Relaxed structures: TaNb3P4

One point defect at a time was put into TaNb3P4: Nb vacancy (site 1 of 3); Ta-on-Nb antisite (site 2 of 3). The perfect cell has 24 atoms. Its lattice was held, and the atoms relaxed.

TaNb3P4 (Cm), relaxed in r2SCAN (VASP):
{"group": "Cm", "cell": {"a": 11.919, "b": 3.33, "c": 6.671, "beta": 106.25}, "sites": [["Nb", "2a", 0.2498, 0.5, 0.6245], ["Nb", "2a", 0.2499, 0.5, 0.1254], ["Nb", "2a", 0.4999, 0, 0.75], ["P", "2a", 0.0826, 0, 0.5408], ["P", "2a", 0.0827, 0, 0.0418], ["P", "2a", 0.3328, 0, 0.9165], ["P", "2a", 0.3332, 0, 0.4166], ["Ta", "2a", 0.4994, 0, 0.2496]]}

A neutral Nb vacancy (site 1 of 3) in TaNb3P4 (Cm), 24-atom cell, relaxed in r2SCAN (VASP):
23
Lattice="1.8686 -3.33 -6.4039 -5.9594 4.9949 -0.0016 5.9594 4.9949 0.0016" pbc="T T T"
P 2.764 -0.001 -6.107
P -3.145 1.687 -6.117
P 2.825 3.309 -6.133
Nb 4.618 1.671 -5.597
Nb -1.344 3.319 -5.595
Ta 1.367 -1.722 -4.834
Ta 1.376 1.727 -4.831
Ta 1.398 4.992 -4.824
P -0.896 1.656 -3.718
P 5.03 3.35 -3.721
P -0.873 5 -3.729
P 1.829 -0.016 -2.97
P 1.855 3.351 -2.949
P 1.841 6.656 -2.928
Nb 3.689 1.661 -2.41
Nb -2.259 3.324 -2.427
Nb 3.703 5.002 -2.381
Nb 0.454 1.662 -1.58
Nb 0.446 5.001 -1.574
Nb 0.448 8.321 -1.606
P -1.849 1.69 -0.552
P -1.872 4.969 -0.567
P 4.136 3.321 -0.527

A neutral Nb vacancy (site 1 of 3) in TaNb3P4 (Cm), 24-atom cell, relaxed in PBEsol (VASP):
23
Lattice="1.8592 -3.311 -6.3719 -5.89 4.9665 0.0098 5.89 4.9665 -0.0098" pbc="T T T"
P 2.746 -0.004 -6.081
P -3.075 1.664 -6.079
P 2.83 3.309 -6.103
Nb 4.581 1.651 -5.573
Nb -1.31 3.31 -5.56
Ta 1.367 -1.71 -4.807
Ta 1.377 1.716 -4.809
Ta 1.403 4.963 -4.794
P -0.89 1.627 -3.716
P 4.963 3.349 -3.733
P -0.856 4.972 -3.701
P 1.814 -0.01 -2.962
P 1.829 3.326 -2.923
P 1.817 6.616 -2.912
Nb 3.652 1.653 -2.402
Nb -2.229 3.301 -2.417
Nb 3.654 4.976 -2.366
Nb 0.45 1.647 -1.574
Nb 0.445 4.971 -1.56
Nb 0.45 8.278 -1.603
P -1.848 1.698 -0.534
P 4.093 3.302 -0.535
P -1.87 4.928 -0.55

A neutral Ta-on-Nb antisite (site 2 of 3) in TaNb3P4 (Cm), 24-atom cell, relaxed in r2SCAN (VASP):
24
Lattice="1.8686 -3.33 -6.4039 -5.9594 4.9949 -0.0016 5.9594 4.9949 0.0016" pbc="T T T"
P 2.776 0.001 -6.139
P -3.183 1.663 -6.139
P 2.776 3.332 -6.136
Nb -1.346 0 -5.603
Nb 4.613 1.665 -5.6
Nb -1.347 3.33 -5.603
Ta 1.397 -1.665 -4.808
Ta 1.397 1.665 -4.805
Ta 1.395 4.995 -4.802
P -0.899 1.666 -3.738
P 5.065 3.33 -3.731
P -0.9 4.994 -3.738
P 1.843 -0.001 -2.94
P 1.842 3.33 -2.938
P 1.842 6.661 -2.939
Nb 3.68 1.663 -2.404
Nb -2.282 3.33 -2.403
Nb 3.68 4.997 -2.404
Nb 0.464 1.661 -1.602
Nb 0.464 4.998 -1.602
Ta 0.468 8.325 -1.6
P -1.837 1.665 -0.535
P 4.128 3.33 -0.534
P -1.836 4.995 -0.534

A neutral Ta-on-Nb antisite (site 2 of 3) in TaNb3P4 (Cm), 24-atom cell, relaxed in PBEsol (VASP):
24
Lattice="1.8592 -3.311 -6.3719 -5.89 4.9665 0.0098 5.89 4.9665 -0.0098" pbc="T T T"
P 2.755 0.001 -6.114
P -3.134 1.655 -6.1
P 2.756 3.311 -6.109
Nb -1.316 0 -5.569
Nb 4.573 1.656 -5.577
Nb -1.317 3.311 -5.569
Ta 1.394 -1.655 -4.782
Ta 1.393 1.656 -4.78
Ta 1.392 4.966 -4.778
P -0.886 1.656 -3.715
P 5.006 3.312 -3.723
P -0.887 4.965 -3.715
P 1.825 0 -2.926
P 1.823 3.311 -2.923
P 1.825 6.622 -2.925
Nb 3.644 1.654 -2.396
Nb -2.248 3.311 -2.384
Nb 3.644 4.968 -2.396
Nb 0.464 1.652 -1.593
Nb 0.464 4.97 -1.593
Ta 0.468 8.277 -1.592
P -1.818 1.655 -0.531
P 4.075 3.311 -0.54
P -1.817 4.967 -0.53
